Relaxed structures: Pd2In3

Films of Pd2In3 with (11-20) faces were cut to different thicknesses. Each has the bulk's composition, and bare surfaces. The in-plane lattice was held at the bulk's, and all atoms relaxed.

The (11-20) surface of Pd2In3 (P-3m1), 4.5 Å film, relaxed in r2SCAN (VASP):
10
Lattice="5.5713 0 0 0 7.893 0 0 0 15.2627" pbc="T T F"
In 0 3.947 6.284
In 1.969 1.263 6.494
In 3.603 6.63 6.494
Pd 4.748 1.286 6.624
Pd 0.823 6.607 6.624
Pd 0.823 2.66 8.639
Pd 4.748 5.233 8.639
In 3.603 2.683 8.768
In 1.969 5.21 8.768
In 0 0 8.979

The (11-20) surface of Pd2In3 (P-3m1), 4.5 Å film, relaxed in PBEsol (GPAW):
10
Lattice="5.5248 0 0 0 7.8223 0 0 0 15.2627" pbc="T T F"
In 0 3.911 6.302
In 1.954 1.256 6.501
In 3.571 6.566 6.501
Pd 4.712 1.274 6.623
Pd 0.813 6.549 6.623
Pd 0.813 2.638 8.639
Pd 4.712 5.185 8.639
In 3.571 2.655 8.761
In 1.954 5.167 8.761
In 0 0 8.961

The (11-20) surface of Pd2In3 (P-3m1), 6.8 Å film, relaxed in r2SCAN (VASP):
15
Lattice="5.5713 0 0 0 7.893 0 0 0 17.5254" pbc="T T F"
In 0 3.947 6.342
In 1.955 1.278 6.428
In 3.617 6.615 6.428
Pd 4.735 1.337 6.592
Pd 0.836 6.556 6.592
In 0 0 8.763
In 3.572 2.641 8.763
Pd 0.828 2.691 8.763
Pd 4.743 5.202 8.763
In 1.999 5.253 8.763
Pd 4.735 1.337 10.933
Pd 0.836 6.556 10.933
In 1.955 1.278 11.097
In 3.617 6.615 11.097
In 0 3.947 11.184

The (11-20) surface of Pd2In3 (P-3m1), 6.8 Å film, relaxed in PBEsol (GPAW):
15
Lattice="5.5248 0 0 0 7.8223 0 0 0 17.5254" pbc="T T F"
In 0 3.911 6.36
In 1.941 1.268 6.45
In 3.584 6.555 6.45
Pd 4.7 1.321 6.601
Pd 0.825 6.501 6.601
In 0 0 8.763
In 3.541 2.615 8.763
Pd 0.815 2.665 8.763
In 1.984 5.208 8.763
Pd 4.709 5.157 8.763
Pd 4.7 1.321 10.924
Pd 0.825 6.501 10.924
In 1.941 1.268 11.075
In 3.584 6.555 11.075
In 0 3.911 11.165

The (11-20) surface of Pd2In3 (P-3m1), 9.1 Å film, relaxed in r2SCAN (VASP):
20
Lattice="5.5713 0 0 0 7.893 0 0 0 19.7881" pbc="T T F"
In 0 3.947 6.317
In 1.946 1.268 6.4
In 3.626 6.625 6.4
Pd 4.741 1.339 6.575
Pd 0.83 6.554 6.575
In 3.582 2.635 8.713
In 1.989 5.258 8.713
In 0 0 8.764
Pd 0.841 2.655 8.781
Pd 4.73 5.238 8.781
Pd 4.73 1.292 11.007
In 0 3.947 11.024
Pd 0.841 6.602 11.007
In 1.989 1.312 11.075
In 3.582 6.581 11.075
Pd 0.83 2.608 13.213
Pd 4.741 5.285 13.213
In 3.626 2.679 13.389
In 1.946 5.214 13.389
In 0 0 13.472

The (11-20) surface of Pd2In3 (P-3m1), 9.1 Å film, relaxed in PBEsol (GPAW):
20
Lattice="5.5248 0 0 0 7.8223 0 0 0 19.7881" pbc="T T F"
In 0 3.911 6.35
In 1.935 1.258 6.433
In 3.59 6.565 6.433
Pd 4.707 1.321 6.597
Pd 0.818 6.501 6.597
In 3.549 2.608 8.725
In 1.976 5.214 8.725
In 0 0 8.777
Pd 0.826 2.631 8.783
Pd 4.698 5.192 8.783
Pd 4.698 1.28 11.005
In 0 3.911 11.011
Pd 0.826 6.542 11.005
In 1.976 1.303 11.063
In 3.549 6.519 11.063
Pd 0.818 2.59 13.191
Pd 4.707 5.232 13.191
In 0 0 13.438
In 3.59 2.653 13.355
In 1.935 5.169 13.355
